Relaxed structures: LiZnN

Hydrostatic pressure was applied to LiZnN. The atoms and the lattice relaxed at each pressure.

LiZnN (F-43m), at 5 GPa, relaxed in PBEsol (Quantum ESPRESSO):
{"group": "F-43m", "cell": {"a": 4.794}, "sites": [["Li", "4d", 0.25, 0.25, 0.75], ["N", "4a", 0, 0, 0], ["Zn", "4c", 0.25, 0.25, 0.25]]}

LiZnN (F-43m), at 5 GPa, relaxed in LDA (VASP):
{"group": "F-43m", "cell": {"a": 4.748}, "sites": [["Li", "4d", 0.25, 0.25, 0.75], ["N", "4a", 0, 0, 0], ["Zn", "4c", 0.25, 0.25, 0.25]]}

LiZnN (F-43m), at 5 GPa, relaxed in r2SCAN (VASP):
{"group": "F-43m", "cell": {"a": 4.814}, "sites": [["Li", "4d", 0.25, 0.25, 0.75], ["N", "4a", 0, 0, 0], ["Zn", "4c", 0.25, 0.25, 0.25]]}

LiZnN (F-43m), at 10 GPa, relaxed in PBEsol (Quantum ESPRESSO):
{"group": "F-43m", "cell": {"a": 4.742}, "sites": [["Li", "4d", 0.25, 0.25, 0.75], ["N", "4a", 0, 0, 0], ["Zn", "4c", 0.25, 0.25, 0.25]]}

LiZnN (F-43m), at 10 GPa, relaxed in LDA (VASP):
{"group": "F-43m", "cell": {"a": 4.702}, "sites": [["Li", "4d", 0.25, 0.25, 0.75], ["N", "4a", 0, 0, 0], ["Zn", "4c", 0.25, 0.25, 0.25]]}

LiZnN (F-43m), at 10 GPa, relaxed in r2SCAN (VASP):
{"group": "F-43m", "cell": {"a": 4.764}, "sites": [["Li", "4d", 0.25, 0.25, 0.75], ["N", "4a", 0, 0, 0], ["Zn", "4c", 0.25, 0.25, 0.25]]}

LiZnN (F-43m), at 15 GPa, relaxed in PBEsol (Quantum ESPRESSO):
{"group": "F-43m", "cell": {"a": 4.699}, "sites": [["Li", "4d", 0.25, 0.25, 0.75], ["N", "4a", 0, 0, 0], ["Zn", "4c", 0.25, 0.25, 0.25]]}

LiZnN (F-43m), at 15 GPa, relaxed in LDA (VASP):
{"group": "F-43m", "cell": {"a": 4.662}, "sites": [["Li", "4d", 0.25, 0.25, 0.75], ["N", "4a", 0, 0, 0], ["Zn", "4c", 0.25, 0.25, 0.25]]}

LiZnN (F-43m), at 15 GPa, relaxed in r2SCAN (VASP):
{"group": "F-43m", "cell": {"a": 4.721}, "sites": [["Li", "4d", 0.25, 0.25, 0.75], ["N", "4a", 0, 0, 0], ["Zn", "4c", 0.25, 0.25, 0.25]]}
